TiAs2O6ClF (P3)

This crystal was built from TiP2O6F2 (P-3) by replacing P by As, then replacing 50% of the F by Cl in an ordered pattern.

How was it computed?
VASP relaxed the cell in HSE06+D3, with PBE PAW potentials (O, F, Cl, Ti_sv, As), a 520 eV cutoff, Gaussian smearing of 0.02 eV, 25% exact exchange screened at 0.2 1/Å, and energies, forces and stresses corrected to twice the k-points along each axis by r2SCAN's change. That geometry also served for G0W0@HSE06 (VASP).

Computing times, on virtual CPUs of a shared AMD EPYC server
Method | k-points | One run
HSE06+D3 (VASP) | 3×3×2 | not given
r2SCAN+D3(BJ) (our DFT code) | 6×6×4 | 44 s on 1 CPU
r2SCAN+rVV10 (VASP) | 6×6×4 | not given
G0W0@HSE06 (VASP) | 4×4×2 | not given
evGW0@PBEsol (VASP) | 4×4×2 | not given
G0W0+BSE (VASP) | 5×5×4 | not given
One run is the wall time to compute the 11-atom cell from scratch, at fixed geometry with those k-points, plus any analysis of its bands, orbitals and charges, which differs between methods. Semilocal runs correct the energies, forces and stresses of HSE06+D3 (VASP) for a coarse k-mesh, and a single run's time leaves them out. The time of a method with +BSE in its name includes its semilocal bands and screening, but not the run whose gap it borrows.

The G0W0@HSE06 gap is rough, as its basis and k-mesh aren't fully converged. HSE06+D3 (VASP): In tests on layered crystals, this functional mostly had a layer's own lattice within 1%, but put the layers 2 to 3% too far apart. The HSE06+D3 k-mesh is coarse, which can put its gap about 0.1 eV off.

Where are the atoms?
data_TiAs2O6ClF
_symmetry_space_group_name_H-M 'P3'
_symmetry_Int_Tables_number 143
_cell_length_a 5.165
_cell_length_b 5.165
_cell_length_c 8.122
_cell_angle_alpha 90
_cell_angle_beta 90
_cell_angle_gamma 120
loop_
_atom_site_label
_atom_site_fract_x
_atom_site_fract_y
_atom_site_fract_z
O1 0.0571 0.3312 0.132
O2 0.3281 0.2725 0.8548
Cl1 0.3333 0.6667 0.449
F1 0.6667 0.3333 0.5963
As1 0.3333 0.6667 0.1922
As2 0.6667 0.3333 0.8055
Ti1 0 0 0.9967

What does the calculation predict?
Band gap (eV): HSE06+D3 gives 4.99, G0W0@HSE06 gives 6.46
Volume per atom (Å³): HSE06+D3 gives 17.06

In HSE06+D3 the gap is nearly direct. The self-consistent evGW0@PBEsol in the program VASP gives a band gap of 6.64 eV. Local-orbital LDA in the program SIESTA disagrees on the volume per atom, giving 14.57 Å³. LDA in the program GPAW disagrees on the volume per atom, giving 14.98 Å³. The hybrid M05 in the program VASP has no result, as it failed a test of convergence. Excitons were added by the Bethe-Salpeter equation (G0W0+BSE, in VASP), on PBEsol bands moved rigidly to the gap of G0W0@HSE06. In tests, such excitons' binding energies lay up to 35% above those of published calculations. The ions are held still. In a polar crystal their screening weakens the real binding, at times severalfold if it is well under 1 eV. The equation's k-mesh and limited bands can put its refractive index 5% off, or 10% near the absorption edge. Too narrow a borrowed gap puts the excitons too low by as much, and an index too high. In G0W0+BSE, the lowest direct exciton's binding energy is 1.43 eV, the lowest bright exciton's energy is 5.26 eV and the mean refractive index at 589 nm is 1.79. The binding energy counts from the smallest direct gap, and that exciton is dark or weak.

What is known of its stability?
At 0 K, HSE06+D3 finds no imaginary vibration at the zone centre.